Relaxed structures: YAgSe2

In YAgSe2, every Y atom was replaced by Sc, In, La or Lu. Each began in the structure of YAgSe2, and the atoms and the lattice relaxed within its symmetry.

ScAgSe2 (P2/m), relaxed in PBEsol:
{"group": "P2/m", "cell": {"a": 6.762, "b": 3.941, "c": 6.857, "beta": 91.13}, "sites": [["Ag", "2m", 0.3079, 0, 0.5835], ["Sc", "1a", 0, 0, 0], ["Sc", "1e", 0.5, 0.5, 0], ["Se", "2m", 0.3342, 0, 0.2119], ["Se", "2n", 0.1541, 0.5, 0.7819]]}

InAgSe2 (P2/m), relaxed in PBEsol:
{"group": "P2/m", "cell": {"a": 6.823, "b": 3.982, "c": 7.124, "beta": 91.47}, "sites": [["Ag", "2m", 0.2983, 0, 0.5626], ["In", "1a", 0, 0, 0], ["In", "1e", 0.5, 0.5, 0], ["Se", "2m", 0.3351, 0, 0.2113], ["Se", "2n", 0.1719, 0.5, 0.7746]]}

LaAgSe2 (P2/m), relaxed in PBEsol:
{"group": "P2/m", "cell": {"a": 6.71, "b": 4.355, "c": 7.532, "beta": 90.76}, "sites": [["Ag", "2m", 0.3683, 0, 0.3342], ["La", "1a", 0, 0, 0], ["La", "1f", 0, 0.5, 0.5], ["Se", "2m", 0.2386, 0, 0.671], ["Se", "2n", 0.2416, 0.5, 0.1671]]}

LuAgSe2 (P2/m), relaxed in PBEsol:
{"group": "P2/m", "cell": {"a": 6.821, "b": 4.074, "c": 7.006, "beta": 90.54}, "sites": [["Ag", "2m", 0.3997, 0, 0.6803], ["Lu", "1a", 0, 0, 0], ["Lu", "1f", 0, 0.5, 0.5], ["Se", "2m", 0.2208, 0, 0.3311], ["Se", "2n", 0.2269, 0.5, 0.8438]]}

InAgSe2 (P2/m), held on the lattice of YAgSe2, relaxed in r2SCAN:
{"group": "P2/m", "cell": {"a": 6.955, "b": 4.191, "c": 7.231, "beta": 90.69}, "sites": [["Ag", "2m", 0.4328, 0, 0.702], ["In", "1a", 0, 0, 0], ["In", "1f", 0, 0.5, 0.5], ["Se", "2m", 0.2035, 0, 0.3307], ["Se", "2n", 0.2199, 0.5, 0.821]]}

InAgSe2 (P2/m), held on the lattice of YAgSe2, relaxed in PBEsol:
{"group": "P2/m", "cell": {"a": 6.753, "b": 4.156, "c": 7.151, "beta": 90.18}, "sites": [["Ag", "2m", 0.4238, 0, 0.6917], ["In", "1a", 0, 0, 0], ["In", "1f", 0, 0.5, 0.5], ["Se", "2m", 0.2071, 0, 0.3326], ["Se", "2n", 0.2253, 0.5, 0.8199]]}
